Relaxed structures: WRuNi2

The crystal structure of WRuNi2 was changed from I-4m2 to I4/mmm or P4/mmm. The composition was held, and the atoms and the lattice relaxed within each structure's symmetry.

WRuNi2 (I-4m2), relaxed in WC (GPAW):
{"group": "I-4m2", "cell": {"a": 3.688, "c": 7.357}, "sites": [["Ni", "2b", 0, 0, 0.5], ["Ni", "2d", 0, 0.5, 0.75], ["Ru", "2c", 0, 0.5, 0.25], ["W", "2a", 0, 0, 0]]}

WRuNi2 (I-4m2), relaxed in MS-B86bl (VASP):
{"group": "I-4m2", "cell": {"a": 3.688, "c": 7.362}, "sites": [["Ni", "2b", 0, 0, 0.5], ["Ni", "2d", 0, 0.5, 0.75], ["Ru", "2c", 0, 0.5, 0.25], ["W", "2a", 0, 0, 0]]}

WRuNi2 (I-4m2), relaxed in LAK (VASP):
{"group": "I-4m2", "cell": {"a": 3.761, "c": 7.409}, "sites": [["Ni", "2b", 0, 0, 0.5], ["Ni", "2d", 0, 0.5, 0.75], ["Ru", "2c", 0, 0.5, 0.25], ["W", "2a", 0, 0, 0]]}

WRuNi2 (I-4m2), relaxed in HISS (our DFT code):
{"group": "I-4m2", "cell": {"a": 3.68, "c": 7.251}, "sites": [["Ni", "2b", 0, 0, 0.5], ["Ni", "2d", 0, 0.5, 0.75], ["Ru", "2c", 0, 0.5, 0.25], ["W", "2a", 0, 0, 0]]}

WRuNi2 (I-4m2), relaxed in HSE06 (our DFT code):
{"group": "I-4m2", "cell": {"a": 3.688, "c": 7.311}, "sites": [["Ni", "2b", 0, 0, 0.5], ["Ni", "2d", 0, 0.5, 0.75], ["Ru", "2c", 0, 0.5, 0.25], ["W", "2a", 0, 0, 0]]}

WRuNi2 (I-4m2), relaxed in LDA (SIESTA):
{"group": "I-4m2", "cell": {"a": 3.651, "c": 7.278}, "sites": [["Ni", "2b", 0, 0, 0.5], ["Ni", "2d", 0, 0.5, 0.75], ["Ru", "2c", 0, 0.5, 0.25], ["W", "2a", 0, 0, 0]]}

WRuNi2 (I4/mmm), relaxed in WC (GPAW):
{"group": "I4/mmm", "cell": {"a": 3.64, "c": 7.518}, "sites": [["Ni", "4d", 0, 0.5, 0.25], ["Ru", "2b", 0, 0, 0.5], ["W", "2a", 0, 0, 0]]}

WRuNi2 (I4/mmm), relaxed in LAK (VASP):
{"group": "I4/mmm", "cell": {"a": 3.686, "c": 7.677}, "sites": [["Ni", "4d", 0, 0.5, 0.25], ["Ru", "2b", 0, 0, 0.5], ["W", "2a", 0, 0, 0]]}

WRuNi2 (I4/mmm), relaxed in HISS (our DFT code):
{"group": "I4/mmm", "cell": {"a": 3.6, "c": 7.521}, "sites": [["Ni", "4d", 0, 0.5, 0.25], ["Ru", "2b", 0, 0, 0.5], ["W", "2a", 0, 0, 0]]}

WRuNi2 (P4/mmm), relaxed in WC (GPAW):
{"group": "P4/mmm", "cell": {"a": 3.636, "c": 3.767}, "sites": [["Ni", "2e", 0, 0.5, 0.5], ["Ru", "1c", 0.5, 0.5, 0], ["W", "1a", 0, 0, 0]]}

WRuNi2 (P4/mmm), relaxed in MS-B86bl (VASP):
{"group": "P4/mmm", "cell": {"a": 3.641, "c": 3.76}, "sites": [["Ni", "2e", 0, 0.5, 0.5], ["Ru", "1c", 0.5, 0.5, 0], ["W", "1a", 0, 0, 0]]}

WRuNi2 (P4/mmm), relaxed in LAK (VASP):
{"group": "P4/mmm", "cell": {"a": 3.682, "c": 3.849}, "sites": [["Ni", "2e", 0, 0.5, 0.5], ["Ru", "1c", 0.5, 0.5, 0], ["W", "1a", 0, 0, 0]]}

WRuNi2 (P4/mmm), relaxed in HISS (our DFT code):
{"group": "P4/mmm", "cell": {"a": 3.593, "c": 3.777}, "sites": [["Ni", "2e", 0, 0.5, 0.5], ["Ru", "1c", 0.5, 0.5, 0], ["W", "1a", 0, 0, 0]]}
